Relaxed structures: MoRu3Si2

In MoRu3Si2, every Ru atom was replaced by Co, Pd or Pt. Each began in the structure of MoRu3Si2, and the atoms and the lattice relaxed within its symmetry.

MoRu3Si2 (P4/mmm), relaxed in r2SCAN (VASP):
{"group": "P4/mmm", "cell": {"a": 2.875, "c": 9.508}, "sites": [["Mo", "1a", 0, 0, 0], ["Ru", "1d", 0.5, 0.5, 0.5], ["Ru", "2h", 0.5, 0.5, 0.1957], ["Si", "2g", 0, 0, 0.3421]]}

MoRu3Si2 (P4/mmm), relaxed in PBEsol (VASP):
{"group": "P4/mmm", "cell": {"a": 2.866, "c": 9.468}, "sites": [["Mo", "1a", 0, 0, 0], ["Ru", "1d", 0.5, 0.5, 0.5], ["Ru", "2h", 0.5, 0.5, 0.1944], ["Si", "2g", 0, 0, 0.3418]]}

MoRu3Si2 (P4/mmm), relaxed in LDA (GPAW):
{"group": "P4/mmm", "cell": {"a": 2.849, "c": 9.411}, "sites": [["Mo", "1a", 0, 0, 0], ["Ru", "1d", 0.5, 0.5, 0.5], ["Ru", "2h", 0.5, 0.5, 0.1937], ["Si", "2g", 0, 0, 0.3414]]}

MoRu3Si2 (P4/mmm), relaxed in r2SCAN+rVV10 (VASP):
{"group": "P4/mmm", "cell": {"a": 2.87, "c": 9.492}, "sites": [["Mo", "1a", 0, 0, 0], ["Ru", "1d", 0.5, 0.5, 0.5], ["Ru", "2h", 0.5, 0.5, 0.1955], ["Si", "2g", 0, 0, 0.3421]]}

MoRu3Si2 (P4/mmm), relaxed in r2SCAN-L (VASP):
{"group": "P4/mmm", "cell": {"a": 2.887, "c": 9.553}, "sites": [["Mo", "1a", 0, 0, 0], ["Ru", "1d", 0.5, 0.5, 0.5], ["Ru", "2h", 0.5, 0.5, 0.1956], ["Si", "2g", 0, 0, 0.3419]]}

MoRu3Si2 (P4/mmm), relaxed in optB88-vdW (SIESTA):
{"group": "P4/mmm", "cell": {"a": 2.907, "c": 9.605}, "sites": [["Mo", "1a", 0, 0, 0], ["Ru", "1d", 0.5, 0.5, 0.5], ["Ru", "2h", 0.5, 0.5, 0.1936], ["Si", "2g", 0, 0, 0.3412]]}

MoCo3Si2 (P4/mmm), spin-polarized, relaxed in PBEsol (VASP):
{"group": "P4/mmm", "cell": {"a": 2.696, "c": 9.128}, "sites": [["Co", "1d", 0.5, 0.5, 0.5], ["Co", "2h", 0.5, 0.5, 0.204], ["Mo", "1a", 0, 0, 0], ["Si", "2g", 0, 0, 0.3441]]}

MoPd3Si2 (P4/mmm), unstable to distortion according to a learned potential, relaxed in PBEsol (VASP):
{"group": "P4/mmm", "cell": {"a": 2.827, "c": 10.489}, "sites": [["Mo", "1a", 0, 0, 0], ["Pd", "1d", 0.5, 0.5, 0.5], ["Pd", "2h", 0.5, 0.5, 0.1919], ["Si", "2g", 0, 0, 0.3389]]}

MoPd3Si2 (P4/mmm), unstable to distortion according to a learned potential, relaxed in r2SCAN-L (VASP):
{"group": "P4/mmm", "cell": {"a": 2.846, "c": 10.696}, "sites": [["Mo", "1a", 0, 0, 0], ["Pd", "1d", 0.5, 0.5, 0.5], ["Pd", "2h", 0.5, 0.5, 0.1924], ["Si", "2g", 0, 0, 0.3389]]}

MoPt3Si2 (P4/mmm), unstable to distortion according to a learned potential, relaxed in PBEsol (VASP):
{"group": "P4/mmm", "cell": {"a": 2.827, "c": 10.724}, "sites": [["Mo", "1a", 0, 0, 0], ["Pt", "1d", 0.5, 0.5, 0.5], ["Pt", "2h", 0.5, 0.5, 0.1839], ["Si", "2g", 0, 0, 0.3382]]}

MoPt3Si2 (P4/mmm), unstable to distortion according to a learned potential, relaxed in LDA (GPAW):
{"group": "P4/mmm", "cell": {"a": 2.81, "c": 10.675}, "sites": [["Mo", "1a", 0, 0, 0], ["Pt", "1d", 0.5, 0.5, 0.5], ["Pt", "2h", 0.5, 0.5, 0.1828], ["Si", "2g", 0, 0, 0.3379]]}

MoPt3Si2 (P4/mmm), unstable to distortion according to a learned potential, relaxed in r2SCAN+rVV10 (VASP):
{"group": "P4/mmm", "cell": {"a": 2.83, "c": 10.761}, "sites": [["Mo", "1a", 0, 0, 0], ["Pt", "1d", 0.5, 0.5, 0.5], ["Pt", "2h", 0.5, 0.5, 0.1865], ["Si", "2g", 0, 0, 0.3385]]}

MoPt3Si2 (P4/mmm), unstable to distortion according to a learned potential, relaxed in r2SCAN-L (VASP):
{"group": "P4/mmm", "cell": {"a": 2.865, "c": 10.772}, "sites": [["Mo", "1a", 0, 0, 0], ["Pt", "1d", 0.5, 0.5, 0.5], ["Pt", "2h", 0.5, 0.5, 0.1855], ["Si", "2g", 0, 0, 0.3385]]}

MoPt3Si2 (P4/mmm), unstable to distortion according to a learned potential, relaxed in optB88-vdW (SIESTA):
{"group": "P4/mmm", "cell": {"a": 2.894, "c": 10.798}, "sites": [["Mo", "1a", 0, 0, 0], ["Pt", "1d", 0.5, 0.5, 0.5], ["Pt", "2h", 0.5, 0.5, 0.1806], ["Si", "2g", 0, 0, 0.3377]]}

MoCo3Si2 (P4/mmm), held on the lattice of MoRu3Si2, spin-polarized, relaxed in r2SCAN (VASP):
{"group": "P4/mmm", "cell": {"a": 2.874, "c": 9.509}, "sites": [["Co", "1d", 0.5, 0.5, 0.5], ["Co", "2h", 0.5, 0.5, 0.2051], ["Mo", "1a", 0, 0, 0], ["Si", "2g", 0, 0, 0.3418]]}

MoCo3Si2 (P4/mmm), held on the lattice of MoRu3Si2, spin-polarized, relaxed in PBEsol (VASP):
{"group": "P4/mmm", "cell": {"a": 2.866, "c": 9.468}, "sites": [["Co", "1d", 0.5, 0.5, 0.5], ["Co", "2h", 0.5, 0.5, 0.2056], ["Mo", "1a", 0, 0, 0], ["Si", "2g", 0, 0, 0.3412]]}

MoCo3Si2 (P4/mmm), held on the lattice of MoRu3Si2, spin-polarized, relaxed in r2SCAN-L (VASP):
{"group": "P4/mmm", "cell": {"a": 2.887, "c": 9.551}, "sites": [["Co", "1d", 0.5, 0.5, 0.5], ["Co", "2h", 0.5, 0.5, 0.2074], ["Mo", "1a", 0, 0, 0], ["Si", "2g", 0, 0, 0.3413]]}
